Relaxed structures: Ca2Pd6Ga

In Ca2Pd6Ga, one Pd atom in 24 (11-fold site) was replaced by Cu, Zn or In. All runs used one cell of 36 atoms, in which the atoms and the lattice relaxed.

Ca2Pd6Ga (C2/m), relaxed in HSE06:
{"group": "C2/m", "cell": {"a": 9.85, "b": 5.734, "c": 6.03, "beta": 105.19}, "sites": [["Ca", "4i", 0.1408, 0.5, 0.833], ["Ga", "2a", 0, 0, 0], ["Pd", "4i", 0.1198, 0, 0.6926], ["Pd", "8j", 0.1348, 0.2575, 0.311]]}

Ca2Pd6Ga (C2/m), relaxed in HSEsol:
{"group": "C2/m", "cell": {"a": 9.708, "b": 5.656, "c": 5.978, "beta": 105.11}, "sites": [["Ca", "4i", 0.1411, 0.5, 0.8336], ["Ga", "2a", 0, 0, 0], ["Pd", "4i", 0.1197, 0, 0.6917], ["Pd", "8j", 0.1348, 0.2575, 0.3123]]}

Cu substituting for Pd (11-fold site) in Ca2Pd6Ga (C2/m), 1 in 24, relaxed in r2SCAN:
36
Lattice="1.4995 5.6599 -5.9166 1.4995 -5.6599 -5.9166 -9.6516 0 0.0037" pbc="T T T"
Ca -3.451 0 -10.878
Pd -0.997 -1.375 -9.966
Pd 1.381 0 -10.005
Pd -0.997 1.375 -9.966
Pd -5.851 -1.455 -9.936
Pd -5.851 1.455 -9.936
Cu -6.555 0 -7.901
Pd 0.732 -1.446 -7.797
Pd 0.732 1.446 -7.797
Pd -1.708 -2.812 -7.75
Pd -4.224 -1.357 -7.746
Pd -4.224 1.357 -7.746
Pd -1.708 2.812 -7.75
Ca -1.706 0 -6.869
Ca -6.538 -2.852 -6.816
Ca -6.538 2.852 -6.816
Ga -3.335 -2.826 -5.909
Ga -8.118 0 -5.942
Ga -3.335 2.826 -5.909
Ca -0.115 -2.824 -4.991
Ca -0.115 2.824 -4.991
Ca -4.925 0 -4.937
Pd -4.945 -2.845 -4.051
Pd -7.32 -1.452 -4.064
Pd -2.493 -1.377 -4.05
Pd -0.103 0 -4.093
Pd -2.493 1.377 -4.05
Pd -7.32 1.452 -4.064
Pd -4.945 2.845 -4.051
Pd -0.819 -1.461 -1.871
Pd -5.655 -1.379 -1.853
Pd -5.655 1.379 -1.853
Pd -0.819 1.461 -1.871
Pd -8.035 0 -1.846
Ca -3.206 0 -0.942
Ga -9.647 0 0.001

Cu substituting for Pd (11-fold site) in Ca2Pd6Ga (C2/m), 1 in 24, relaxed in PBEsol:
36
Lattice="1.4854 5.6299 -5.8639 1.4854 -5.6299 -5.8639 -9.5678 0 0.002" pbc="T T T"
Ca -3.431 0 -10.776
Pd -0.999 -1.363 -9.866
Pd 1.357 0 -9.915
Pd -0.999 1.363 -9.866
Pd -5.812 -1.453 -9.839
Pd -5.812 1.453 -9.839
Cu -6.49 0 -7.824
Pd -1.686 -2.799 -7.685
Pd 0.731 -1.445 -7.737
Pd -4.174 -1.346 -7.689
Pd -4.174 1.346 -7.689
Pd 0.731 1.445 -7.737
Pd -1.686 2.799 -7.685
Ca -6.473 -2.834 -6.763
Ca -1.683 0 -6.817
Ca -6.473 2.834 -6.763
Ga -3.307 -2.811 -5.857
Ga -8.044 0 -5.892
Ga -3.307 2.811 -5.857
Ca -0.124 -2.809 -4.942
Ca -4.896 0 -4.891
Ca -0.124 2.809 -4.942
Pd -0.112 0 -4.056
Pd -4.912 -2.829 -4.012
Pd -7.269 -1.45 -4.016
Pd -2.483 -1.364 -4.004
Pd -2.483 1.364 -4.004
Pd -7.269 1.45 -4.016
Pd -4.912 2.829 -4.012
Pd -0.801 -1.458 -1.867
Pd -0.801 1.458 -1.867
Pd -5.597 -1.365 -1.848
Pd -7.957 0 -1.834
Pd -5.597 1.365 -1.848
Ca -3.17 0 -0.941
Ga -9.562 0 -0.001

Cu substituting for Pd (11-fold site) in Ca2Pd6Ga (C2/m), 1 in 24, relaxed in HSE06:
36
Lattice="1.5306 5.7415 -5.8179 1.5306 -5.7415 -5.8179 -9.8033 0 0.016" pbc="T T T"
Ca -3.485 0 -10.636
Pd 1.405 0 -9.86
Pd -5.92 -1.484 -9.796
Pd -0.997 -1.391 -9.814
Pd -0.997 1.391 -9.814
Pd -5.92 1.484 -9.796
Cu -6.639 0 -7.769
Pd -1.717 -2.856 -7.591
Pd 0.745 -1.469 -7.639
Pd -4.281 -1.374 -7.59
Pd -4.281 1.374 -7.59
Pd 0.745 1.469 -7.639
Pd -1.717 2.856 -7.591
Ca -1.73 0 -6.798
Ca -6.631 -2.901 -6.743
Ca -6.631 2.901 -6.743
Ga -3.381 -2.866 -5.803
Ga -8.244 0 -5.822
Ga -3.381 2.866 -5.803
Ca -0.111 -2.865 -4.85
Ca -4.997 0 -4.784
Ca -0.111 2.865 -4.85
Pd -5.022 -2.882 -3.995
Pd -7.427 -1.478 -4.004
Pd -2.524 -1.391 -4
Pd -0.108 0 -4.041
Pd -2.524 1.391 -4
Pd -7.427 1.478 -4.004
Pd -5.022 2.882 -3.995
Pd -0.833 -1.489 -1.816
Pd -5.744 -1.393 -1.791
Pd -8.15 0 -1.783
Pd -5.744 1.393 -1.791
Pd -0.833 1.489 -1.816
Ca -3.257 0 -0.97
Ga 0.002 0 -0.006

Cu substituting for Pd (11-fold site) in Ca2Pd6Ga (C2/m), 1 in 24, relaxed in HSEsol:
36
Lattice="1.5073 5.6634 -5.773 1.5073 -5.6634 -5.773 -9.6614 0 0.0139" pbc="T T T"
Ca -3.439 0 -10.559
Pd 1.382 0 -9.78
Pd -5.84 -1.462 -9.713
Pd -0.987 -1.373 -9.732
Pd -0.987 1.373 -9.732
Pd -5.84 1.462 -9.713
Cu -6.546 0 -7.708
Pd 0.734 -1.449 -7.589
Pd 0.734 1.449 -7.589
Pd -1.694 -2.816 -7.539
Pd -4.219 -1.357 -7.539
Pd -4.219 1.357 -7.539
Pd -1.694 2.816 -7.539
Ca -6.536 -2.86 -6.688
Ca -1.705 0 -6.743
Ca -6.536 2.86 -6.688
Ga -3.333 -2.828 -5.759
Ga -8.121 0 -5.783
Ga -3.333 2.828 -5.759
Ca -0.111 -2.826 -4.818
Ca -4.925 0 -4.753
Ca -0.111 2.826 -4.818
Pd -4.95 -2.844 -3.96
Pd -7.322 -1.457 -3.967
Pd -2.49 -1.373 -3.962
Pd -0.106 0 -4.008
Pd -2.49 1.373 -3.962
Pd -7.322 1.457 -3.967
Pd -4.95 2.844 -3.96
Pd -0.818 -1.467 -1.812
Pd -5.659 -1.375 -1.786
Pd -8.033 0 -1.777
Pd -5.659 1.375 -1.786
Pd -0.818 1.467 -1.812
Ca -3.209 0 -0.961
Ga -9.659 0 0.008

Zn substituting for Pd (11-fold site) in Ca2Pd6Ga (C2/m), 1 in 24, relaxed in r2SCAN:
36
Lattice="1.5086 5.6686 -5.9389 1.5086 -5.6686 -5.9389 -9.6545 0 0.0182" pbc="T T T"
Ca -3.421 0 -10.91
Pd 1.387 0 -10.062
Pd -5.827 -1.48 -10.006
Pd -0.98 -1.379 -9.988
Pd -0.98 1.379 -9.988
Pd -5.827 1.48 -10.006
Zn -6.514 0 -8.038
Pd -1.698 -2.809 -7.767
Pd -4.227 -1.367 -7.767
Pd 0.765 -1.441 -7.82
Pd -4.227 1.367 -7.767
Pd 0.765 1.441 -7.82
Pd -1.698 2.809 -7.767
Ca -1.705 0 -6.883
Ca -6.527 -2.885 -6.805
Ca -6.527 2.885 -6.805
Ga -3.325 -2.834 -5.918
Ga 1.48 0 -5.934
Ga -3.325 2.834 -5.918
Ca -0.113 -2.823 -5.007
Ca -0.113 2.823 -5.007
Ca -4.912 0 -4.919
Pd -4.933 -2.845 -4.052
Pd -7.313 -1.446 -4.066
Pd -2.489 -1.382 -4.053
Pd -0.112 0 -4.074
Pd -7.313 1.446 -4.066
Pd -2.489 1.382 -4.053
Pd -4.933 2.845 -4.052
Pd -0.822 -1.474 -1.868
Pd -0.822 1.474 -1.868
Pd -5.654 -1.384 -1.848
Pd -8.034 0 -1.839
Pd -5.654 1.384 -1.848
Ca -3.209 0 -0.946
Ga -0.004 0 -0.016

Zn substituting for Pd (11-fold site) in Ca2Pd6Ga (C2/m), 1 in 24, relaxed in PBEsol:
36
Lattice="1.4928 5.6369 -5.8859 1.4928 -5.6369 -5.8859 -9.5724 0 0.0133" pbc="T T T"
Ca -3.404 0 -10.813
Pd 1.359 0 -9.971
Pd -5.79 -1.476 -9.912
Pd -0.986 -1.367 -9.891
Pd -0.986 1.367 -9.891
Pd -5.79 1.476 -9.912
Zn -6.459 0 -7.956
Pd 0.755 -1.439 -7.762
Pd 0.755 1.439 -7.762
Pd -1.679 -2.797 -7.704
Pd -4.179 -1.356 -7.713
Pd -4.179 1.356 -7.713
Pd -1.679 2.797 -7.704
Ca -6.469 -2.866 -6.757
Ca -1.686 0 -6.83
Ca -6.469 2.866 -6.757
Ga -3.3 -2.816 -5.868
Ga 1.473 0 -5.885
Ga -3.3 2.816 -5.868
Ca -0.121 -2.807 -4.957
Ca -0.121 2.807 -4.957
Ca -4.881 0 -4.873
Pd -4.901 -2.827 -4.015
Pd -7.262 -1.443 -4.021
Pd -2.478 -1.369 -4.008
Pd -0.119 0 -4.038
Pd -7.262 1.443 -4.021
Pd -2.478 1.369 -4.008
Pd -4.901 2.827 -4.015
Pd -0.806 -1.469 -1.863
Pd -0.806 1.469 -1.863
Pd -5.599 -1.371 -1.844
Pd -7.959 0 -1.831
Pd -5.599 1.371 -1.844
Ca -3.177 0 -0.941
Ga -0.002 0 -0.015

Zn substituting for Pd (11-fold site) in Ca2Pd6Ga (C2/m), 1 in 24, relaxed in HSE06:
36
Lattice="1.5291 5.7471 -5.8545 1.5291 -5.7471 -5.8545 -9.7829 0 0.0188" pbc="T T T"
Ca -3.463 0 -10.704
Pd -5.898 -1.508 -9.895
Pd -0.989 -1.396 -9.866
Pd 1.399 0 -9.941
Pd -0.989 1.396 -9.866
Pd -5.898 1.508 -9.895
Zn -6.589 0 -7.951
Pd 0.776 -1.459 -7.689
Pd 0.776 1.459 -7.689
Pd -1.712 -2.846 -7.633
Pd -4.292 -1.384 -7.636
Pd -4.292 1.384 -7.636
Pd -1.712 2.846 -7.633
Ca -6.614 -2.936 -6.756
Ca -1.73 0 -6.828
Ca -6.614 2.936 -6.756
Ga -3.37 -2.873 -5.832
Ga 1.504 0 -5.838
Ga -3.37 2.873 -5.832
Ca -0.113 -2.86 -4.883
Ca -0.113 2.86 -4.883
Ca -4.98 0 -4.789
Pd -5.003 -2.881 -4.011
Pd -7.408 -1.472 -4.021
Pd -2.521 -1.397 -4.016
Pd -0.121 0 -4.03
Pd -2.521 1.397 -4.016
Pd -7.408 1.472 -4.021
Pd -5.003 2.881 -4.011
Pd -0.837 -1.503 -1.822
Pd -5.727 -1.399 -1.798
Pd -8.132 0 -1.793
Pd -5.727 1.399 -1.798
Pd -0.837 1.503 -1.822
Ca -3.251 0 -0.977
Ga -0.007 0 -0.023

Zn substituting for Pd (11-fold site) in Ca2Pd6Ga (C2/m), 1 in 24, relaxed in HSEsol:
36
Lattice="1.5092 5.6695 -5.8043 1.5092 -5.6695 -5.8043 -9.6493 0 0.0202" pbc="T T T"
Ca -3.416 0 -10.613
Pd 1.379 0 -9.852
Pd -5.818 -1.486 -9.801
Pd -0.976 -1.377 -9.775
Pd -0.976 1.377 -9.775
Pd -5.818 1.486 -9.801
Zn -6.503 0 -7.874
Pd -1.687 -2.808 -7.572
Pd -4.229 -1.367 -7.576
Pd 0.766 -1.441 -7.631
Pd -4.229 1.367 -7.576
Pd 0.766 1.441 -7.631
Pd -1.687 2.808 -7.572
Ca -1.704 0 -6.769
Ca -6.522 -2.894 -6.693
Ca -6.522 2.894 -6.693
Ga -3.323 -2.833 -5.781
Ga 1.489 0 -5.793
Ga -3.323 2.833 -5.781
Ca -0.112 -2.821 -4.844
Ca -0.112 2.821 -4.844
Ca -4.912 0 -4.749
Pd -4.934 -2.843 -3.97
Pd -7.308 -1.452 -3.978
Pd -2.486 -1.378 -3.974
Pd -0.116 0 -3.994
Pd -2.486 1.378 -3.974
Pd -7.308 1.452 -3.978
Pd -4.934 2.843 -3.97
Pd -0.823 -1.481 -1.814
Pd -5.649 -1.381 -1.788
Pd -8.021 0 -1.782
Pd -5.649 1.381 -1.788
Pd -0.823 1.481 -1.814
Ca -3.207 0 -0.966
Ga -0.006 0 -0.022

In substituting for Pd (11-fold site) in Ca2Pd6Ga (C2/m), 1 in 24, relaxed in r2SCAN:
36
Lattice="1.5389 5.6902 -5.9688 1.5389 -5.6902 -5.9688 -9.7095 0 0.0545" pbc="T T T"
Ca -3.371 0 -10.945
Pd -5.788 -1.52 -10.119
Pd 1.401 0 -10.146
Pd -5.788 1.52 -10.119
Pd -0.95 -1.385 -10.015
Pd -0.95 1.385 -10.015
In -6.503 0 -8.048
Pd -1.685 -2.822 -7.789
Pd 0.768 -1.452 -7.829
Pd -4.178 -1.412 -7.807
Pd -4.178 1.412 -7.807
Pd 0.768 1.452 -7.829
Pd -1.685 2.822 -7.789
Ca -1.709 0 -6.879
Ca -6.528 -2.946 -6.805
Ca -6.528 2.946 -6.805
Ga -3.307 -2.857 -5.924
Ga 1.423 0 -5.906
Ga -3.307 2.857 -5.924
Ca -0.105 -2.83 -5.009
Ca -0.105 2.83 -5.009
Ca -4.918 0 -4.882
Pd -4.93 -2.841 -4.064
Pd -7.335 -1.444 -4.052
Pd -2.489 -1.39 -4.053
Pd -7.335 1.444 -4.052
Pd -2.489 1.39 -4.053
Pd -4.93 2.841 -4.064
Pd -0.123 0 -4.046
Pd -0.835 -1.488 -1.857
Pd -0.835 1.488 -1.857
Pd -5.676 -1.388 -1.839
Pd -8.071 0 -1.814
Pd -5.676 1.388 -1.839
Ca -3.233 0 -0.952
Ga -0.021 0 -0.036

In substituting for Pd (11-fold site) in Ca2Pd6Ga (C2/m), 1 in 24, relaxed in PBEsol:
36
Lattice="1.5248 5.6568 -5.9122 1.5248 -5.6568 -5.9122 -9.6313 0 0.0513" pbc="T T T"
Ca -3.359 0 -10.833
Pd -5.75 -1.517 -10.017
Pd 1.378 0 -10.046
Pd -5.75 1.517 -10.017
Pd -0.956 -1.373 -9.913
Pd -0.956 1.373 -9.913
In -6.449 0 -7.958
Pd 0.758 -1.449 -7.769
Pd 0.758 1.449 -7.769
Pd -1.665 -2.81 -7.723
Pd -4.13 -1.399 -7.748
Pd -4.13 1.399 -7.748
Pd -1.665 2.81 -7.723
Ca -6.475 -2.925 -6.75
Ca -1.69 0 -6.824
Ca -6.475 2.925 -6.75
Ga -3.282 -2.838 -5.871
Ga 1.411 0 -5.855
Ga -3.282 2.838 -5.871
Ca -0.109 -2.815 -4.955
Ca -0.109 2.815 -4.955
Ca -4.885 0 -4.833
Pd -4.899 -2.819 -4.024
Pd -7.285 -1.438 -4.003
Pd -2.476 -1.376 -4.006
Pd -0.127 0 -4.004
Pd -7.285 1.438 -4.003
Pd -2.476 1.376 -4.006
Pd -4.899 2.819 -4.024
Pd -0.819 -1.484 -1.85
Pd -5.625 -1.375 -1.832
Pd -8 0 -1.801
Pd -5.625 1.375 -1.832
Pd -0.819 1.484 -1.85
Ca -3.198 0 -0.951
Ga -0.02 0 -0.031

In substituting for Pd (11-fold site) in Ca2Pd6Ga (C2/m), 1 in 24, relaxed in HSE06:
36
Lattice="1.5495 5.773 -5.8845 1.5495 -5.773 -5.8845 -9.8158 0 0.0436" pbc="T T T"
Ca -3.431 0 -10.744
Pd -5.87 -1.554 -10.005
Pd 1.398 0 -10.029
Pd -5.87 1.554 -10.005
Pd -0.971 -1.402 -9.899
Pd -0.971 1.402 -9.899
In -6.575 0 -7.966
Pd -1.699 -2.855 -7.659
Pd 0.787 -1.469 -7.711
Pd -4.247 -1.429 -7.68
Pd -4.247 1.429 -7.68
Pd 0.787 1.469 -7.711
Pd -1.699 2.855 -7.659
Ca -6.608 -2.997 -6.77
Ca -1.728 0 -6.83
Ca -6.608 2.997 -6.77
Ga -3.35 -2.898 -5.842
Ga 1.439 0 -5.814
Ga -3.35 2.898 -5.842
Ca -0.11 -2.866 -4.892
Ca -0.11 2.866 -4.892
Ca -4.983 0 -4.769
Pd -5 -2.882 -4.031
Pd -7.419 -1.469 -4.015
Pd -2.525 -1.407 -4.018
Pd -0.14 0 -4
Pd -2.525 1.407 -4.018
Pd -7.419 1.469 -4.015
Pd -5 2.882 -4.031
Pd -0.849 -1.52 -1.811
Pd -5.732 -1.406 -1.796
Pd -8.149 0 -1.777
Pd -5.732 1.406 -1.796
Pd -0.849 1.52 -1.811
Ca -3.263 0 -0.988
Ga -0.019 0 -0.041

In substituting for Pd (11-fold site) in Ca2Pd6Ga (C2/m), 1 in 24, relaxed in HSEsol:
36
Lattice="1.5313 5.6937 -5.8332 1.5313 -5.6937 -5.8332 -9.6869 0 0.0468" pbc="T T T"
Ca -3.38 0 -10.65
Pd -5.788 -1.53 -9.91
Pd 1.382 0 -9.936
Pd -5.788 1.53 -9.91
Pd -0.957 -1.384 -9.805
Pd -0.957 1.384 -9.805
In -6.488 0 -7.885
Pd 0.775 -1.451 -7.65
Pd 0.775 1.451 -7.65
Pd -1.674 -2.817 -7.596
Pd -4.184 -1.41 -7.62
Pd -4.184 1.41 -7.62
Pd -1.674 2.817 -7.596
Ca -1.704 0 -6.769
Ca -6.518 -2.955 -6.703
Ca -6.518 2.955 -6.703
Ga -3.303 -2.857 -5.79
Ga 1.424 0 -5.768
Ga -3.303 2.857 -5.79
Ca -0.107 -2.827 -4.85
Ca -0.107 2.827 -4.85
Ca -4.915 0 -4.725
Pd -4.932 -2.841 -3.988
Pd -7.322 -1.448 -3.97
Pd -2.49 -1.387 -3.975
Pd -0.132 0 -3.963
Pd -7.322 1.448 -3.97
Pd -2.49 1.387 -3.975
Pd -4.932 2.841 -3.988
Pd -0.835 -1.497 -1.802
Pd -5.657 -1.387 -1.784
Pd -8.043 0 -1.762
Pd -5.657 1.387 -1.784
Pd -0.835 1.497 -1.802
Ca -3.223 0 -0.977
Ga -0.02 0 -0.04
